Relaxed structures: CdAs

In CdAs, every As atom was replaced by P or Sb. Each began in the structure of CdAs, and the atoms and the lattice relaxed within its symmetry.

CdP (Pbca), relaxed in PBE:
{"group": "Pbca", "cell": {"a": 5.857, "b": 7.638, "c": 7.883}, "sites": [["Cd", "8c", 0.0447, 0.633, 0.8604], ["P", "8c", 0.1247, 0.0594, 0.0892]]}

CdP (Pbca), held on the lattice of CdAs, relaxed in PBE:
{"group": "Pbca", "cell": {"a": 6.106, "b": 7.937, "c": 8.17}, "sites": [["Cd", "8c", 0.043, 0.6319, 0.8617], ["P", "8c", 0.1194, 0.0582, 0.0875]]}
